Relaxed structures: HfZrW4

In HfZrW4, a fraction x of the W atoms was replaced by Ir. Every composition used one cell of 6 atoms with 4 of these sites, and the atoms and the lattice relaxed.

HfZrW4 (F-43m), relaxed in optB88-vdW (VASP):
{"group": "F-43m", "cell": {"a": 7.614}, "sites": [["Hf", "4a", 0, 0, 0], ["W", "16e", 0.125, 0.125, 0.625], ["Zr", "4c", 0.25, 0.25, 0.25]]}

HfZrW4 (F-43m), relaxed in r2SCAN+D3(BJ) (our DFT code):
{"group": "F-43m", "cell": {"a": 7.58}, "sites": [["Hf", "4a", 0, 0, 0], ["W", "16e", 0.125, 0.125, 0.625], ["Zr", "4c", 0.25, 0.25, 0.25]]}

HfZrW4 (F-43m), relaxed in MS-B86bl (VASP):
{"group": "F-43m", "cell": {"a": 7.585}, "sites": [["Hf", "4a", 0, 0, 0], ["W", "16e", 0.125, 0.125, 0.625], ["Zr", "4c", 0.25, 0.25, 0.25]]}

HfZrW4 (F-43m), relaxed in HSE12s (our DFT code):
{"group": "F-43m", "cell": {"a": 7.597}, "sites": [["Hf", "4a", 0, 0, 0], ["W", "16e", 0.125, 0.125, 0.625], ["Zr", "4c", 0.25, 0.25, 0.25]]}

HfZrW4 (F-43m), relaxed in LDA (SIESTA):
{"group": "F-43m", "cell": {"a": 7.507}, "sites": [["Hf", "4a", 0, 0, 0], ["W", "16e", 0.125, 0.125, 0.625], ["Zr", "4c", 0.25, 0.25, 0.25]]}

HfZrIrW3 (R3m), relaxed in PBEsol (our DFT code):
{"group": "R3m", "cell": {"a": 5.228, "c": 13.341}, "sites": [["Hf", "3a", 0, 0, 0.9982], ["Ir", "3a", 0, 0, 0.6251], ["W", "9b", 0, 0.5, 0.1249], ["Zr", "3a", 0, 0, 0.2519]]}

HfZrIrW3 (R3m), relaxed in optB88-vdW (VASP):
{"group": "R3m", "cell": {"a": 5.26, "c": 13.5}, "sites": [["Hf", "3a", 0, 0, 0.9983], ["Ir", "3a", 0, 0, 0.6251], ["W", "9b", 0, 0.5, 0.1249], ["Zr", "3a", 0, 0, 0.2518]]}

HfZrIrW3 (R3m), relaxed in r2SCAN+D3(BJ) (our DFT code):
{"group": "R3m", "cell": {"a": 5.237, "c": 13.375}, "sites": [["Hf", "3a", 0, 0, 0.9984], ["Ir", "3a", 0, 0, 0.6251], ["W", "9b", 0.1667, 0.3333, 0.4583], ["Zr", "3a", 0, 0, 0.2518]]}

HfZrIr2W2 (Imm2), relaxed in PBEsol (our DFT code):
{"group": "Imm2", "cell": {"a": 5.106, "b": 5.401, "c": 7.462}, "sites": [["Hf", "2a", 0, 0, 0.0049], ["Ir", "4d", 0, 0.2503, 0.6249], ["W", "4c", 0.2498, 0, 0.3747], ["Zr", "2b", 0, 0.5, 0.2458]]}

HfZrIr2W2 (Imm2), relaxed in optB88-vdW (VASP):
{"group": "Imm2", "cell": {"a": 5.126, "b": 5.465, "c": 7.551}, "sites": [["Hf", "2a", 0, 0, 0.9939], ["Ir", "4d", 0, 0.2503, 0.3753], ["W", "4c", 0.2498, 0, 0.6254], ["Zr", "2b", 0, 0.5, 0.7548]]}

HfZrIr2W2 (Imm2), relaxed in r2SCAN+D3(BJ) (our DFT code):
{"group": "Imm2", "cell": {"a": 5.1, "b": 5.427, "c": 7.477}, "sites": [["Hf", "2a", 0, 0, 0.0056], ["Ir", "4d", 0, 0.2503, 0.6248], ["W", "4c", 0.2498, 0, 0.3747], ["Zr", "2b", 0, 0.5, 0.2454]]}

HfZrIr2W2 (Imm2), relaxed in MS-B86bl (VASP):
{"group": "Imm2", "cell": {"a": 5.119, "b": 5.411, "c": 7.481}, "sites": [["Hf", "2a", 0, 0, 0.0054], ["Ir", "4d", 0, 0.2503, 0.6248], ["W", "4c", 0.2498, 0, 0.3746], ["Zr", "2b", 0, 0.5, 0.2459]]}

HfZrIr2W2 (Imm2), relaxed in HSE12s (our DFT code):
{"group": "Imm2", "cell": {"a": 5.071, "b": 5.45, "c": 7.5}, "sites": [["Hf", "2a", 0, 0, 0.0066], ["Ir", "4d", 0, 0.2502, 0.6248], ["W", "4c", 0.2497, 0, 0.3748], ["Zr", "2b", 0, 0.5, 0.2443]]}

HfZrIr2W2 (Imm2), relaxed in HSE06 (our DFT code):
{"group": "Imm2", "cell": {"a": 5.08, "b": 5.451, "c": 7.513}, "sites": [["Hf", "2a", 0, 0, 0.0065], ["Ir", "4d", 0, 0.2502, 0.6248], ["W", "4c", 0.2497, 0, 0.3747], ["Zr", "2b", 0, 0.5, 0.2445]]}

HfZrIr2W2 (Imm2), relaxed in LDA (SIESTA):
{"group": "Imm2", "cell": {"a": 5.064, "b": 5.37, "c": 7.409}, "sites": [["Hf", "2a", 0, 0, 0.0049], ["Ir", "4d", 0, 0.2503, 0.6247], ["W", "4c", 0.2498, 0, 0.3747], ["Zr", "2b", 0, 0.5, 0.2463]]}

HfZrIr3W (R3m), unstable to distortion according to a learned potential, relaxed in PBEsol (our DFT code):
{"group": "R3m", "cell": {"a": 5.312, "c": 12.355}, "sites": [["Hf", "3a", 0, 0, 0.0028], ["Ir", "9b", 0.0003, 0.5001, 0.8749], ["W", "3a", 0, 0, 0.3746], ["Zr", "3a", 0, 0, 0.7479]]}

HfZrIr3W (R3m), unstable to distortion according to a learned potential, relaxed in optB88-vdW (VASP):
{"group": "R3m", "cell": {"a": 5.376, "c": 12.438}, "sites": [["Hf", "3a", 0, 0, 0.0034], ["Ir", "9b", 0.0002, 0.5001, 0.8748], ["W", "3a", 0, 0, 0.3745], ["Zr", "3a", 0, 0, 0.7477]]}

HfZrIr3W (R3m), unstable to distortion according to a learned potential, relaxed in r2SCAN+D3(BJ) (our DFT code):
{"group": "R3m", "cell": {"a": 5.33, "c": 12.332}, "sites": [["Hf", "3a", 0, 0, 0.9968], ["Ir", "9b", 0.1668, 0.3336, 0.4585], ["W", "3a", 0, 0, 0.6254], ["Zr", "3a", 0, 0, 0.2522]]}

HfZrIr4 (F-43m), unstable to distortion according to a learned potential, relaxed in PBEsol (our DFT code):
{"group": "F-43m", "cell": {"a": 7.334}, "sites": [["Hf", "4a", 0, 0, 0], ["Ir", "16e", 0.1252, 0.1252, 0.6252], ["Zr", "4c", 0.25, 0.25, 0.25]]}

HfZrIr4 (F-43m), unstable to distortion according to a learned potential, relaxed in optB88-vdW (VASP):
{"group": "F-43m", "cell": {"a": 7.419}, "sites": [["Hf", "4a", 0, 0, 0], ["Ir", "16e", 0.1252, 0.1252, 0.6252], ["Zr", "4c", 0.25, 0.25, 0.25]]}

HfZrIr4 (F-43m), unstable to distortion according to a learned potential, relaxed in r2SCAN+D3(BJ) (our DFT code):
{"group": "F-43m", "cell": {"a": 7.343}, "sites": [["Hf", "4a", 0, 0, 0], ["Ir", "16e", 0.1252, 0.1252, 0.6252], ["Zr", "4c", 0.25, 0.25, 0.25]]}

HfZrIr4 (F-43m), unstable to distortion according to a learned potential, relaxed in MS-B86bl (VASP):
{"group": "F-43m", "cell": {"a": 7.337}, "sites": [["Hf", "4a", 0, 0, 0], ["Ir", "16e", 0.1252, 0.1252, 0.6252], ["Zr", "4c", 0.25, 0.25, 0.25]]}

HfZrIr4 (F-43m), unstable to distortion according to a learned potential, relaxed in HSE12s (our DFT code):
{"group": "F-43m", "cell": {"a": 7.333}, "sites": [["Hf", "4a", 0, 0, 0], ["Ir", "16e", 0.1252, 0.1252, 0.6252], ["Zr", "4c", 0.25, 0.25, 0.25]]}

HfZrIr4 (F-43m), unstable to distortion according to a learned potential, relaxed in HSE06 (our DFT code):
{"group": "F-43m", "cell": {"a": 7.347}, "sites": [["Hf", "4a", 0, 0, 0], ["Ir", "16e", 0.1252, 0.1252, 0.6252], ["Zr", "4c", 0.25, 0.25, 0.25]]}

HfZrIr4 (F-43m), unstable to distortion according to a learned potential, relaxed in LDA (SIESTA):
{"group": "F-43m", "cell": {"a": 7.278}, "sites": [["Hf", "4a", 0, 0, 0], ["Ir", "16e", 0.1252, 0.1252, 0.6252], ["Zr", "4c", 0.25, 0.25, 0.25]]}
